Monoclinic Tm2MnGe3 from first principles

The starting structure is that of LiEu2Si3 (C2/m), with Eu replaced by Tm, Li replaced by Mn, and Si replaced by Ge.

Method
VASP relaxed the atoms and the lattice in PBE, with PBE PAW potentials (Mn_pv, Ge_d, Tm_3), a 520 eV cutoff, Gaussian smearing of 0.1 eV and 7×7×4 k-points along the computed cell's own vectors. The spins are collinear and spin–orbit coupling is left out, so no moment has an orbital part. An atom's moment is the part within a sphere round it, so the atoms' moments needn't add up to the cell's. In a test, such moments on V to Ni lay typically 0.2 to 0.4 μB from measured ordered moments. In a test, a search of spin orders like the one below ended with antiparallel spins for three in four known antiferromagnets, and with parallel ones for seven in eight ferromagnets.

Computing times, on virtual CPUs of a shared Intel Xeon server
Method | k-points | Work | Runs | Total CPU time
PBE (VASP) | 7×7×4 | 1 cell of 12 atoms, relaxed | 11 | 15 h
A total includes any relaxation, mostly from another method's geometry, and further runs for band edges, spin states, other properties or references, whose cells and meshes can differ.

The atoms moved far, or the cell changed much in shape, as it relaxed. So its bonds may not be those of the starting structure. The 4f electrons of Tm are frozen in the core, as in Tm³⁺, so no computed moment includes theirs. By Hund's rules the free ion has 7 μB, from spin and orbit together, and a crystal's field can lower that. The PBE formation energy is against the pure elements, each relaxed by the same method, and has no fitted corrections. In a test on known compounds, such values lay typically 0.05 eV per atom from measured enthalpies, and over 0.18 in one case of ten. It doesn't show whether the crystal is stable against other compounds.

Results
Net spin moment of the 12-atom cell, without the 4f electrons of Tm: PBE gives 0.00 μB
Formation energy: PBE gives −0.547 eV/atom
Volume: PBE gives 20.02 Å³ per atom

In PBE the state given has antiparallel spins that cancel, and no gap or one of under 0.1 eV. Its spins started with sizes of 4 μB on Mn. The crystal was first relaxed from a start with parallel spins, and two other patterns of signs were then tried at that geometry. The lower lay 62 meV per atom of Mn below the first state, so it was relaxed in its turn and is the one given. The first had parallel spins, with a net moment of 4.58 μB for this cell. An order that wasn't tried may lie lower. The relaxation kept the symmetry of the atoms and their starting spins. Any distortions of under 0.02 Å were then averaged out.

Structure
The crystal is monoclinic (C2/m). Its 12-atom cell in extended XYZ format, in Å:
12
Lattice="8.66 -2.0876 0.1489 8.66 2.0876 0.1489 -2.0791 0 6.6087" pbc="T T T"
Mn 3.198 0 2.409
Mn 12.043 0 4.497
Ge 13.174 0 2.305
Ge 13.97 0 6.014
Ge 1.271 0 0.893
Ge 16.034 0 2.124
Ge 2.067 0 4.602
Ge -0.794 0 4.783
Tm 9.455 0 6.484
Tm 5.909 0 3.953
Tm 5.786 0 0.423
Tm 9.332 0 2.954

Spin moments in μB, without the 4f electrons of Tm, in the same order of atoms:
PBE: 2.82 −2.82 −0.01 0.05 −0.05 0.00 0.01 0.00 −0.02 −0.02 0.02 0.02